Relaxed structures: MgSiAs2

In MgSiAs2, a fraction x of the Si atoms was replaced by Ge. Every composition used one cell of 8 atoms with 2 of these sites, and the atoms and the lattice relaxed.

Mg2SiGeAs4 (I-4), relaxed in LDA (ABINIT):
{"group": "I-4", "cell": {"a": 5.889, "c": 10.751}, "sites": [["As", "8g", 0.22, 0.7557, 0.6219], ["Ge", "2d", 0, 0.5, 0.75], ["Mg", "2a", 0, 0, 0], ["Mg", "2c", 0, 0.5, 0.25], ["Si", "2b", 0, 0, 0.5]]}
